Tetragonal Fe9CoPd2 from first principles

This crystal was derived from Fe9PtPd2 (P4/mmm; itself made from Fe3Pd by substitution) by replacing Pt by Co.

The geometry is from PBEsol (GPAW, 650 eV cutoff) under symmetry constraints. Values from the machine-learned potential MACE-MPA-0 follow a separate relaxation.

Computing times, on virtual CPUs of a shared Intel Xeon server
Method | k-points | One run
PBEsol (GPAW) | 9×9×3 | 4.3 min on 8 CPUs
MACE-MPA-0 | n/a | under 1 s on 1 CPU
One run is the wall time to compute the 12-atom cell from scratch, at fixed geometry with those k-points, plus any analysis of its bands, orbitals and charges, which differs between methods.

The cell's proportions changed by 35% as it relaxed. The density of states is a broadened average over interpolated bands, and can be 20% or more from the value at the Fermi level itself. Bulk Fe9CoPd2 was computed with parallel spins. At its relaxed geometry under PBEsol, one antiparallel start ends about 335 meV per magnetic atom higher, and no other order was tried.

data_Fe9CoPd2
_symmetry_space_group_name_H-M 'P4/mmm'
_symmetry_Int_Tables_number 123
_cell_length_a 4.019
_cell_length_b 4.019
_cell_length_c 8.956
_cell_angle_alpha 90
_cell_angle_beta 90
_cell_angle_gamma 90
loop_
_atom_site_label
_atom_site_fract_x
_atom_site_fract_y
_atom_site_fract_z
Fe1 0 0.5 0.1543
Fe2 0.5 0.5 0.3286
Fe3 0.5 0.5 0
Fe4 0 0.5 0.5
Pd1 0 0 0.3243
Co1 0 0 0

Property | Method and value
Formation energy (eV/atom) | PBEsol gives 0.056, MACE-MPA-0 gives 0.041
Spin moment per atom (μB) | PBEsol gives 2.21
Volume per atom (Å³) | PBEsol gives 12.06, MACE-MPA-0 gives 12.57
Bulk modulus (GPa) | MACE-MPA-0 gives 181
Density of states within 0.4 eV of E_F (states/eV per atom) | PBEsol gives 0.85

It has no band gap in PBEsol, and the states at the Fermi level are mainly Fe d.

At 0 K, MACE-MPA-0 finds no imaginary vibration in a supercell of 48 atoms. In PBEsol it is unstable against its elements.